Hexagonal CeSeF from first principles

This crystal was derived from LaSF (P63/mmc) by replacing La by Ce, then replacing S by Se.

How was it computed?
The geometry is from PBEsol (GPAW, 800 eV cutoff) under symmetry constraints. Single-point runs followed with PBEsol+SOC (VASP). Values from the machine-learned potential SevenNet-l3i5 follow a separate relaxation.

Computing times, on virtual CPUs of a shared Intel Xeon server
Method | k-points | One run
PBEsol (GPAW) | 10×10×5 | 3.6 min on 8 CPUs
PBEsol+SOC (VASP) | 10×10×5 | not given
r2SCAN (VASP) | 10×10×5 | not given
TM (VASP) | 10×10×5 | not given
SevenNet-l3i5 | n/a | under 1 s on 1 CPU
One run is the wall time to compute the 6-atom cell from scratch, at fixed geometry with those k-points, plus any analysis of its bands, orbitals and charges, which differs between methods.

The spins were started parallel, and another order may lie lower.

Where are the atoms?
data_CeSeF
_symmetry_space_group_name_H-M 'P63/mmc'
_symmetry_Int_Tables_number 194
_cell_length_a 4.096
_cell_length_b 4.096
_cell_length_c 8.017
_cell_angle_alpha 90
_cell_angle_beta 90
_cell_angle_gamma 120
loop_
_atom_site_label
_atom_site_fract_x
_atom_site_fract_y
_atom_site_fract_z
F1 0.6667 0.3333 0.25
Se1 0 0 0
Ce1 0.3333 0.6667 0.25

What does the calculation predict?
Property | Method and value
Formation energy (eV/atom) | PBEsol gives −2.749, SevenNet-l3i5 gives −2.819
Spin moment per atom (μB) | PBEsol gives 0.33, PBEsol+SOC gives 0.30
Volume per atom (Å³) | PBEsol gives 19.41, SevenNet-l3i5 gives 20.22
Bulk modulus (GPa) | SevenNet-l3i5 gives 73

It has no band gap in PBEsol, and the states at the Fermi level are mainly Ce f. The hybrid HSE06 in the program VASP has no result, as it failed a test of convergence.

What is known of its stability?
At 0 K, SevenNet-l3i5 finds no imaginary vibration in a supercell of 24 atoms.